Relaxed structures: In2Si2O7

In In2Si2O7, a fraction x of the In atoms was replaced by Sc. Every composition used one cell of 22 atoms with 4 of these sites, and the atoms and the lattice relaxed.

In2Si2O7 (Fd-3m), relaxed in r2SCAN (VASP):
{"group": "Fd-3m", "origin": 2, "cell": {"a": 9.442}, "sites": [["In", "16c", 0, 0, 0], ["O", "8a", 0.125, 0.125, 0.125], ["O", "48f", 0.0709, 0.375, 0.875], ["Si", "16d", 0, 0, 0.5]]}

In2Si2O7 (Fd-3m), relaxed in PBEsol (VASP):
{"group": "Fd-3m", "origin": 2, "cell": {"a": 9.454}, "sites": [["In", "16c", 0, 0, 0], ["O", "8a", 0.125, 0.125, 0.125], ["O", "48f", 0.0714, 0.375, 0.875], ["Si", "16d", 0, 0, 0.5]]}

In2Si2O7 (Fd-3m), relaxed in rSCAN (VASP):
{"group": "Fd-3m", "origin": 2, "cell": {"a": 9.429}, "sites": [["In", "16c", 0, 0, 0], ["O", "8a", 0.125, 0.125, 0.125], ["O", "48f", 0.071, 0.375, 0.875], ["Si", "16d", 0, 0, 0.5]]}

ScIn3Si4O14 (R-3m), relaxed in PBEsol (VASP):
{"group": "R-3m", "cell": {"a": 6.608, "c": 16.579}, "sites": [["In", "9d", 0, 0.5, 0.5], ["O", "6c", 0, 0, 0.1219], ["O", "18h", 0.0679, 0.5339, 0.3545], ["O", "18h", 0.0679, 0.534, 0.1076], ["Sc", "3a", 0, 0, 0], ["Si", "3b", 0, 0, 0.5], ["Si", "9e", 0, 0.5, 0]]}

ScIn3Si4O14 (R-3m), relaxed in rSCAN (VASP):
{"group": "R-3m", "cell": {"a": 6.6, "c": 16.501}, "sites": [["In", "9d", 0, 0.5, 0.5], ["O", "6c", 0, 0, 0.1224], ["O", "18h", 0.069, 0.5345, 0.1075], ["O", "18h", 0.0691, 0.5345, 0.3548], ["Sc", "3a", 0, 0, 0], ["Si", "3b", 0, 0, 0.5], ["Si", "9e", 0, 0.5, 0]]}

ScInSi2O7 (Imma), relaxed in PBEsol (VASP):
{"group": "Imma", "cell": {"a": 6.581, "b": 6.699, "c": 9.357}, "sites": [["In", "4c", 0.25, 0.25, 0.25], ["O", "4e", 0, 0.25, 0.075], ["O", "4e", 0, 0.25, 0.3803], ["O", "4e", 0, 0.25, 0.677], ["O", "16j", 0.2002, 0.0555, 0.8774], ["Sc", "4b", 0, 0, 0.5], ["Si", "4a", 0, 0, 0], ["Si", "4d", 0.25, 0.25, 0.75]]}

ScInSi2O7 (Imma), relaxed in rSCAN (VASP):
{"group": "Imma", "cell": {"a": 6.574, "b": 6.681, "c": 9.344}, "sites": [["In", "4c", 0.25, 0.25, 0.25], ["O", "4e", 0, 0.25, 0.0741], ["O", "4e", 0, 0.25, 0.3795], ["O", "4e", 0, 0.25, 0.6777], ["O", "16j", 0.1992, 0.0556, 0.877], ["Sc", "4b", 0, 0, 0.5], ["Si", "4a", 0, 0, 0], ["Si", "4d", 0.25, 0.25, 0.75]]}

Sc3InSi4O14 (R-3m), relaxed in PBEsol (VASP):
{"group": "R-3m", "cell": {"a": 6.617, "c": 16.098}, "sites": [["In", "3b", 0, 0, 0.5], ["O", "6c", 0, 0, 0.3724], ["O", "18h", 0.0683, 0.5341, 0.6081], ["O", "18h", 0.0713, 0.5356, 0.8592], ["Sc", "9e", 0, 0.5, 0], ["Si", "3a", 0, 0, 0], ["Si", "9d", 0, 0.5, 0.5]]}

Sc3InSi4O14 (R-3m), relaxed in rSCAN (VASP):
{"group": "R-3m", "cell": {"a": 6.608, "c": 16.08}, "sites": [["In", "3b", 0, 0, 0.5], ["O", "6c", 0, 0, 0.3728], ["O", "18h", 0.0693, 0.5347, 0.6078], ["O", "18h", 0.0718, 0.5359, 0.8587], ["Sc", "9e", 0, 0.5, 0], ["Si", "3a", 0, 0, 0], ["Si", "9d", 0, 0.5, 0.5]]}

Sc2Si2O7 (Fd-3m), relaxed in r2SCAN (VASP):
{"group": "Fd-3m", "origin": 2, "cell": {"a": 9.301}, "sites": [["O", "8a", 0.125, 0.125, 0.125], ["O", "48f", 0.0737, 0.375, 0.875], ["Sc", "16c", 0, 0, 0], ["Si", "16d", 0, 0, 0.5]]}

Sc2Si2O7 (Fd-3m), relaxed in PBEsol (VASP):
{"group": "Fd-3m", "origin": 2, "cell": {"a": 9.291}, "sites": [["O", "8a", 0.125, 0.125, 0.125], ["O", "48f", 0.0747, 0.375, 0.875], ["Sc", "16c", 0, 0, 0], ["Si", "16d", 0, 0, 0.5]]}

Sc2Si2O7 (Fd-3m), relaxed in rSCAN (VASP):
{"group": "Fd-3m", "origin": 2, "cell": {"a": 9.285}, "sites": [["O", "8a", 0.125, 0.125, 0.125], ["O", "48f", 0.0738, 0.375, 0.875], ["Sc", "16c", 0, 0, 0], ["Si", "16d", 0, 0, 0.5]]}
